Relaxed structures: Cd4SeTe3

Biaxial strain was applied to Cd4SeTe3 in the (100) plane. Positive strain is tensile. Indices refer to the conventional cell of the ordered crystal (Cm). On the hexagonal axes of the simpler crystal in which Se and Te aren't told apart, (100) is of the type {0001}. The atoms and the rest of the lattice relaxed, so that the only stress is the imposed one.

Cd4SeTe3 (Cm), relaxed in PBE (GPAW):
{"group": "Cm", "cell": {"a": 17.0, "b": 4.593, "c": 7.939, "beta": 117.84}, "sites": [["Cd", "2a", 0.2496, 0, 0.5814], ["Cd", "2a", 0.2579, 0.5, 0.0937], ["Cd", "2a", 0.4934, 0, 0.1705], ["Cd", "2a", 0.4995, 0.5, 0.6545], ["Se", "2a", 0.4381, 0.5, 0.2719], ["Te", "2a", 0.1837, 0.5, 0.3498], ["Te", "2a", 0.1899, 0, 0.8588], ["Te", "2a", 0.4379, 0, 0.7695]]}

Cd4SeTe3 (Cm), relaxed in PW91 (SIESTA):
{"group": "Cm", "cell": {"a": 17.032, "b": 4.613, "c": 7.97, "beta": 117.89}, "sites": [["Cd", "2a", 0.2497, 0, 0.5816], ["Cd", "2a", 0.2579, 0.5, 0.0943], ["Cd", "2a", 0.4929, 0, 0.1704], ["Cd", "2a", 0.4992, 0.5, 0.653], ["Se", "2a", 0.4382, 0.5, 0.2713], ["Te", "2a", 0.1836, 0.5, 0.3503], ["Te", "2a", 0.1901, 0, 0.8591], ["Te", "2a", 0.4384, 0, 0.7699]]}

Cd4SeTe3 (Cm), -2.4% biaxial strain in the (100) plane, relaxed in r2SCAN (VASP):
{"group": "Cm", "cell": {"a": 17.064, "b": 4.456, "c": 7.699, "beta": 116.8}, "sites": [["Cd", "2a", 0.0032, 0, 0.3478], ["Cd", "2a", 0.2511, 0, 0.9208], ["Cd", "2a", 0.2612, 0.5, 0.4238], ["Cd", "2a", 0.4939, 0, 0.8169], ["Se", "2a", 0.4367, 0.5, 0.6021], ["Te", "2a", 0.1801, 0.5, 0.0151], ["Te", "2a", 0.1886, 0, 0.5188], ["Te", "2a", 0.4351, 0, 0.1046]]}

Cd4SeTe3 (Cm), -2.4% biaxial strain in the (100) plane, relaxed in PBE (GPAW):
{"group": "Cm", "cell": {"a": 17.154, "b": 4.482, "c": 7.749, "beta": 116.84}, "sites": [["Cd", "2a", 0.0024, 0, 0.3465], ["Cd", "2a", 0.2511, 0, 0.9201], ["Cd", "2a", 0.2606, 0.5, 0.4243], ["Cd", "2a", 0.4947, 0, 0.818], ["Se", "2a", 0.4367, 0.5, 0.6023], ["Te", "2a", 0.181, 0.5, 0.0161], ["Te", "2a", 0.1883, 0, 0.5188], ["Te", "2a", 0.4352, 0, 0.104]]}

Cd4SeTe3 (Cm), -2.4% biaxial strain in the (100) plane, relaxed in PW91 (SIESTA):
{"group": "Cm", "cell": {"a": 17.204, "b": 4.503, "c": 7.78, "beta": 116.85}, "sites": [["Cd", "2a", 0.0024, 0, 0.347], ["Cd", "2a", 0.2506, 0, 0.9193], ["Cd", "2a", 0.2613, 0.5, 0.424], ["Cd", "2a", 0.4941, 0, 0.818], ["Se", "2a", 0.4372, 0.5, 0.6033], ["Te", "2a", 0.1807, 0.5, 0.0155], ["Te", "2a", 0.1887, 0, 0.5181], ["Te", "2a", 0.435, 0, 0.1048]]}

Cd4SeTe3 (Cm), -1.2% biaxial strain in the (100) plane, relaxed in r2SCAN (VASP):
{"group": "Cm", "cell": {"a": 16.979, "b": 4.511, "c": 7.794, "beta": 117.32}, "sites": [["Cd", "2a", 0.0067, 0.5, 0.184], ["Cd", "2a", 0.2403, 0, 0.5772], ["Cd", "2a", 0.2496, 0.5, 0.0805], ["Cd", "2a", 0.4985, 0.5, 0.6532], ["Se", "2a", 0.0625, 0, 0.3966], ["Te", "2a", 0.0634, 0.5, 0.8943], ["Te", "2a", 0.3106, 0.5, 0.4801], ["Te", "2a", 0.3184, 0, 0.9841]]}

Cd4SeTe3 (Cm), -1.2% biaxial strain in the (100) plane, relaxed in PBE (GPAW):
{"group": "Cm", "cell": {"a": 17.076, "b": 4.538, "c": 7.844, "beta": 117.34}, "sites": [["Cd", "2a", 0.0008, 0, 0.3455], ["Cd", "2a", 0.2504, 0, 0.9189], ["Cd", "2a", 0.2592, 0.5, 0.4232], ["Cd", "2a", 0.4941, 0, 0.8172], ["Se", "2a", 0.4374, 0.5, 0.6034], ["Te", "2a", 0.1825, 0.5, 0.0169], ["Te", "2a", 0.189, 0, 0.5199], ["Te", "2a", 0.4366, 0, 0.105]]}

Cd4SeTe3 (Cm), -1.2% biaxial strain in the (100) plane, relaxed in PW91 (SIESTA):
{"group": "Cm", "cell": {"a": 17.118, "b": 4.559, "c": 7.876, "beta": 117.38}, "sites": [["Cd", "2a", 0.0006, 0, 0.6553], ["Cd", "2a", 0.25, 0, 0.5818], ["Cd", "2a", 0.2596, 0.5, 0.0959], ["Cd", "2a", 0.4937, 0, 0.1708], ["Se", "2a", 0.4378, 0.5, 0.2712], ["Te", "2a", 0.1823, 0.5, 0.3481], ["Te", "2a", 0.1893, 0, 0.8591], ["Te", "2a", 0.4366, 0, 0.7678]]}

Cd4SeTe3 (Cm), +1.2% biaxial strain in the (100) plane, relaxed in r2SCAN (VASP):
{"group": "Cm", "cell": {"a": 16.811, "b": 4.62, "c": 7.983, "beta": 118.33}, "sites": [["Cd", "2a", 0.2487, 0, 0.5805], ["Cd", "2a", 0.257, 0.5, 0.0934], ["Cd", "2a", 0.4918, 0, 0.1693], ["Cd", "2a", 0.4986, 0.5, 0.6525], ["Se", "2a", 0.4391, 0.5, 0.2726], ["Te", "2a", 0.1843, 0.5, 0.3509], ["Te", "2a", 0.1912, 0, 0.8602], ["Te", "2a", 0.4393, 0, 0.7706]]}

Cd4SeTe3 (Cm), +1.2% biaxial strain in the (100) plane, relaxed in PBE (GPAW):
{"group": "Cm", "cell": {"a": 16.928, "b": 4.648, "c": 8.034, "beta": 118.33}, "sites": [["Cd", "2a", 0.2488, 0, 0.581], ["Cd", "2a", 0.2567, 0.5, 0.0923], ["Cd", "2a", 0.4927, 0, 0.1698], ["Cd", "2a", 0.4983, 0.5, 0.653], ["Se", "2a", 0.4388, 0.5, 0.2725], ["Te", "2a", 0.1848, 0.5, 0.3513], ["Te", "2a", 0.1908, 0, 0.8594], ["Te", "2a", 0.4391, 0, 0.7707]]}

Cd4SeTe3 (Cm), +1.2% biaxial strain in the (100) plane, relaxed in PW91 (SIESTA):
{"group": "Cm", "cell": {"a": 16.951, "b": 4.669, "c": 8.067, "beta": 118.41}, "sites": [["Cd", "2a", 0.0019, 0, 0.6554], ["Cd", "2a", 0.0082, 0.5, 0.1858], ["Cd", "2a", 0.2434, 0, 0.5799], ["Cd", "2a", 0.2511, 0.5, 0.0831], ["Se", "2a", 0.061, 0, 0.3941], ["Te", "2a", 0.0602, 0.5, 0.8916], ["Te", "2a", 0.3088, 0.5, 0.4776], ["Te", "2a", 0.3155, 0, 0.9825]]}

Cd4SeTe3 (Cm), +2.4% biaxial strain in the (100) plane, relaxed in r2SCAN (VASP):
{"group": "Cm", "cell": {"a": 16.734, "b": 4.675, "c": 8.078, "beta": 118.85}, "sites": [["Cd", "2a", 0.2479, 0, 0.58], ["Cd", "2a", 0.2559, 0.5, 0.0921], ["Cd", "2a", 0.4909, 0, 0.1684], ["Cd", "2a", 0.4973, 0.5, 0.651], ["Se", "2a", 0.4399, 0.5, 0.2734], ["Te", "2a", 0.1855, 0.5, 0.3525], ["Te", "2a", 0.1922, 0, 0.861], ["Te", "2a", 0.4405, 0, 0.7717]]}

Cd4SeTe3 (Cm), +2.4% biaxial strain in the (100) plane, relaxed in PBE (GPAW):
{"group": "Cm", "cell": {"a": 16.86, "b": 4.703, "c": 8.13, "beta": 118.82}, "sites": [["Cd", "2a", 0.248, 0, 0.5804], ["Cd", "2a", 0.2556, 0.5, 0.0911], ["Cd", "2a", 0.492, 0, 0.1691], ["Cd", "2a", 0.4972, 0.5, 0.6517], ["Se", "2a", 0.4395, 0.5, 0.2733], ["Te", "2a", 0.1859, 0.5, 0.3528], ["Te", "2a", 0.1917, 0, 0.8601], ["Te", "2a", 0.4402, 0, 0.7717]]}

Cd4SeTe3 (Cm), +2.4% biaxial strain in the (100) plane, relaxed in PW91 (SIESTA):
{"group": "Cm", "cell": {"a": 16.868, "b": 4.725, "c": 8.163, "beta": 118.93}, "sites": [["Cd", "2a", 0.2483, 0, 0.9162], ["Cd", "2a", 0.2549, 0.5, 0.4184], ["Cd", "2a", 0.491, 0, 0.8128], ["Cd", "2a", 0.4971, 0.5, 0.344], ["Se", "2a", 0.4393, 0.5, 0.6062], ["Te", "2a", 0.1857, 0.5, 0.0182], ["Te", "2a", 0.1924, 0, 0.5239], ["Te", "2a", 0.4413, 0, 0.1104]]}

Cd4SeTe3 (Cm), +2.4% biaxial strain in the (100) plane, other dimensions held, relaxed in r2SCAN (VASP):
{"group": "Cm", "cell": {"a": 16.982, "b": 4.675, "c": 8.078, "beta": 118.39}, "sites": [["Cd", "2a", 0.2487, 0, 0.5809], ["Cd", "2a", 0.2569, 0.5, 0.0925], ["Cd", "2a", 0.4924, 0, 0.1699], ["Cd", "2a", 0.4981, 0.5, 0.6522], ["Se", "2a", 0.4389, 0.5, 0.2726], ["Te", "2a", 0.1849, 0.5, 0.3515], ["Te", "2a", 0.191, 0, 0.8598], ["Te", "2a", 0.4392, 0, 0.7706]]}

Cd4SeTe3 (Cm), +2.4% biaxial strain in the (100) plane, other dimensions held, relaxed in PBE (GPAW):
{"group": "Cm", "cell": {"a": 17.09, "b": 4.703, "c": 8.13, "beta": 118.4}, "sites": [["Cd", "2a", 0.2487, 0, 0.5812], ["Cd", "2a", 0.2565, 0.5, 0.0916], ["Cd", "2a", 0.4932, 0, 0.1702], ["Cd", "2a", 0.4979, 0.5, 0.6527], ["Se", "2a", 0.4387, 0.5, 0.2726], ["Te", "2a", 0.1853, 0.5, 0.352], ["Te", "2a", 0.1907, 0, 0.8591], ["Te", "2a", 0.439, 0, 0.7707]]}

Cd4SeTe3 (Cm), +2.4% biaxial strain in the (100) plane, other dimensions held, relaxed in PW91 (SIESTA):
{"group": "Cm", "cell": {"a": 17.121, "b": 4.725, "c": 8.163, "beta": 118.44}, "sites": [["Cd", "2a", 0.2487, 0, 0.5813], ["Cd", "2a", 0.2564, 0.5, 0.0917], ["Cd", "2a", 0.4927, 0, 0.1705], ["Cd", "2a", 0.4975, 0.5, 0.6512], ["Se", "2a", 0.4388, 0.5, 0.2721], ["Te", "2a", 0.1854, 0.5, 0.3524], ["Te", "2a", 0.191, 0, 0.8598], ["Te", "2a", 0.4395, 0, 0.7709]]}
